TiFeIr2B2 (Amm2)

The starting structure is that of TiCrIr2B2 (P-62m), with Cr replaced by Fe.

Method
VASP relaxed the atoms and the lattice in PBE, with PBE PAW potentials (B, Ti_pv, Fe_pv, Ir), a 520 eV cutoff, Gaussian smearing of 0.1 eV and 4×4×9 k-points along the computed cell's own vectors. The spins are collinear and spin–orbit coupling is left out, so no moment has an orbital part. An atom's moment is the part within a sphere round it, so the atoms' moments needn't add up to the cell's. In a test, such moments on V to Ni lay typically 0.2 to 0.4 μB from measured ordered moments. In a test, a search of spin orders like the one below ended with antiparallel spins for three in four known antiferromagnets, and with parallel ones for seven in eight ferromagnets.

Computing times, on virtual CPUs of a shared Intel Xeon server
Method | k-points | Work | Runs | Total CPU time
PBE (VASP) | 4×4×9 | 1 cell of 18 atoms, relaxed | 7 | 2.7 h
A total includes any relaxation, mostly from another method's geometry, and further runs for band edges, spin states, other properties or references, whose cells and meshes can differ.

The relaxed crystal lies within 0.1 Å of the higher symmetry P-62m. In a test of crystals so near a higher symmetry, about one in twenty had stopped over 1 meV per atom short of its minimum. The PBE formation energy is against the pure elements, each relaxed by the same method, and has no fitted corrections. In a test on known compounds, such values lay typically 0.05 eV per atom from measured enthalpies, and over 0.18 in one case of ten. It doesn't show whether the crystal is stable against other compounds.

Structure
The crystal is orthorhombic, Amm2 (No. 38), with a = 2.930 Å, b = 15.319 Å, c = 8.840 Å. These and the sites are of the conventional cell, and the computed one has 18 atoms.

Element | Site | Position | Spin moment in PBE (μB)
B | 2b | 1/2, 0, 0.0006 | −0.01
B | 2b | 1/2, 0, 0.8021 | −0.03
B | 4e | 1/2, 0.0994, 0.0997 | 0.00
B | 4d | 0, 0.1667, 0.4999 | 0.00
Ti | 2a | 0, 0, 0.5938 | −0.03
Ti | 4d | 0, 0.2026, 0.2018 | −0.02
Fe | 4d | 0, 0.4171, 0.4189 | 1.09
Fe | 2a | 0, 0, 0.1644 | −1.11
Ir | 4e | 1/2, 0.3586, 0.1805 | 0.04
Ir | 4e | 1/2, 0.2688, 0.4459 | 0.05
Ir | 4e | 1/2, 0.0888, 0.3728 | −0.05

Results
Net spin moment of the 18-atom cell: PBE gives 1.01 μB
Formation energy: PBE gives −0.558 eV/atom
Volume: PBE gives 11.02 Å³ per atom

In PBE the state given has antiparallel spins that don't cancel, and no gap or one of under 0.1 eV. Its spins started with sizes of 3 μB on Fe. The crystal was first relaxed from a start with parallel spins, and one other pattern of signs was then tried at that geometry. That lay 15 meV per atom of Fe below the first state, so it was relaxed in its turn and is the one given. The first had parallel spins, with a net moment of 1.99 μB for this cell. An order that wasn't tried may lie lower. The relaxation kept the symmetry of the atoms and their starting spins. Any distortions of under 0.02 Å were then averaged out. The crystal started in the space group P-62m and ended in Amm2. That change may belong to this one state at 0 K, and need not be seen in a sample.